Trigonal Be8Se7O from first principles

Be8Se7O was built from BeO (P63mc) by replacing 87.5% of the O by Se in an ordered pattern.

Method
We optimised the atoms and lattice with plane-wave r2SCAN in VASP, keeping the symmetry. We then ran the hybrid HSE06 (VASP) on the result. For comparison we relaxed it with PBEsol (VASP).

Computing times, on virtual CPUs of a shared AMD EPYC server
Method | k-points | One run
r2SCAN (VASP) | 5×5×5 | 4.8 min on 1 CPU
PBEsol (VASP) | 5×5×5 | 2 min on 1 CPU
HSE06 (VASP) | 3×3×3 | 4.3 min on 8 CPUs
DD-RSH-CAM (VASP) | 3×3×3 | 6 min on 8 CPUs
One run is the wall time to compute the 16-atom cell from scratch, at fixed geometry with those k-points, plus any analysis of its bands, orbitals and charges, which differs between methods. One run of DD-RSH-CAM (VASP) leaves out the run for its permittivity.

Optical values are for the mean permittivity over polarisations, from direct transitions, broadened by 0.1 eV or more, and lack excitons, local fields and phonons. They have a k-mesh of their own (8×8×8), which can leave them a few per cent off. For HSE06 they come from the transitions of r2SCAN, all moved by the difference between the direct gaps, which can jump by a few tenths of an eV where that gap changes its k-point or its bands. The onset of absorption is not the band gap. In tests on known crystals, it was typically 23% too low in PBEsol and 8% too low in r2SCAN, but 9% too high with the hybrid HSE06. In tests on transparent crystals, the index at 589 nm was typically 11% too high in PBEsol and 6% too high in r2SCAN, and 3 or 4% off with the hybrid HSE06.

Properties
Property | r2SCAN | HSE06 | PBEsol
Band gap (eV) | 2.53 | 2.97 | 1.93
Formation energy (eV/atom) | −1.050 | n/a | −0.926
Volume per atom (Å³) | 15.71 | n/a | 15.42
Onset of strong absorption (10 per μm), in eV | 4.80 | 5.19 | 4.16
Reflectance at 589 nm (%) | 18.4 | 17.4 | 21.7
Refractive index at 589 nm | 2.50 | 2.43 | 2.75

In r2SCAN the gap is direct in this ordered cell; the valence edge is mainly Se p.

Stability
At 0 K, PBEsol finds no imaginary vibration at the zone centre. Its r2SCAN energy of mixing from BeO and BeSe in the P63mc structure is +143 meV/atom.

Structure
data_Be8Se7O
_symmetry_space_group_name_H-M 'P3m1'
_symmetry_Int_Tables_number 156
_cell_length_a 7.082
_cell_length_b 7.082
_cell_length_c 5.786
_cell_angle_alpha 90
_cell_angle_beta 90
_cell_angle_gamma 120
loop_
_atom_site_label
_atom_site_fract_x
_atom_site_fract_y
_atom_site_fract_z
Be1 0 0 0.989
Be2 0.5293 0.0585 0.987
Be3 0.1668 0.3336 0.4942
Be4 0.6667 0.3333 0.5805
Se1 0 0 0.3678
Se2 0.5079 0.0158 0.3792
Se3 0.1684 0.3369 0.8743
O1 0.6667 0.3333 0.8826